Relaxed structures: Mg6Rh2Pd

Films of Mg6Rh2Pd were cut with (0001) or (10-10) faces. Each has the bulk's composition, and bare surfaces. Indices refer to the conventional cell of the ordered crystal (P-3m1). The in-plane lattice was held at the bulk's, and all atoms relaxed.

The (0001) surface of Mg6Rh2Pd (P-3m1), 16.9 Å film, relaxed in r2SCAN:
18
Lattice="4.5303 0 0 -2.2652 3.9234 0 0 0 28.8085" pbc="T T F"
Mg 2.265 1.308 6.553
Mg 0 0 7.631
Rh 0 2.616 8.105
Mg 2.265 1.308 9.403
Pd 0 0 10.171
Mg 0 2.616 10.937
Rh 2.265 1.308 12.201
Mg 0 0 12.711
Mg 0 2.616 13.856
Mg 2.265 1.308 14.952
Mg 0 0 16.097
Rh 0 2.616 16.607
Mg 2.265 1.308 17.872
Pd 0 0 18.637
Mg 0 2.616 19.405
Rh 2.265 1.308 20.703
Mg 0 0 21.178
Mg 0 2.616 22.256

The (0001) surface of Mg6Rh2Pd (P-3m1), 16.9 Å film, relaxed in PBEsol:
18
Lattice="4.5169 0 0 -2.2584 3.9117 0 0 0 28.8085" pbc="T T F"
Mg 2.258 1.304 6.57
Mg 0 0 7.64
Rh 0 2.608 8.136
Mg 2.258 1.304 9.418
Pd 0 0 10.178
Mg 0 2.608 10.945
Rh 2.258 1.304 12.206
Mg 0 0 12.713
Mg 0 2.608 13.855
Mg 2.258 1.304 14.954
Mg 0 0 16.096
Rh 0 2.608 16.603
Mg 2.258 1.304 17.863
Pd 0 0 18.631
Mg 0 2.608 19.391
Rh 2.258 1.304 20.672
Mg 0 0 21.168
Mg 0 2.608 22.239

The (10-10) surface of Mg6Rh2Pd (P-3m1), 7.8 Å film, relaxed in r2SCAN:
18
Lattice="4.5303 0 0 0 8.4639 0 0 0 19.5196" pbc="T T F"
Mg 0 4.317 6.156
Mg 0 7.658 6.675
Rh 0 1.859 6.895
Mg 2.265 2.615 7.64
Pd 2.265 0.03 7.816
Mg 2.265 5.872 7.752
Mg 0 3.691 9.045
Rh 0 6.416 9.077
Mg 0 0.811 9.227
Mg 2.265 7.653 10.292
Rh 2.265 2.048 10.442
Mg 2.265 4.773 10.475
Pd 0 8.434 11.703
Mg 0 2.592 11.768
Mg 0 5.849 11.879
Rh 2.265 6.605 12.624
Mg 2.265 0.806 12.845
Mg 2.265 4.147 13.363

The (10-10) surface of Mg6Rh2Pd (P-3m1), 7.8 Å film, relaxed in PBEsol:
18
Lattice="4.5169 0 0 0 8.4438 0 0 0 19.5196" pbc="T T F"
Mg 0 4.264 6.114
Mg 0 7.619 6.679
Rh 0 1.822 6.912
Mg 2.258 2.624 7.616
Pd 2.258 0.045 7.813
Mg 2.258 5.861 7.76
Mg 0 3.678 9.037
Rh 0 6.402 9.113
Mg 0 0.797 9.237
Mg 2.258 7.647 10.282
Rh 2.258 2.042 10.407
Mg 2.258 4.766 10.483
Pd 0 8.399 11.707
Mg 0 2.583 11.76
Mg 0 5.82 11.904
Rh 2.258 6.622 12.608
Mg 2.258 0.825 12.841
Mg 2.258 4.18 13.406
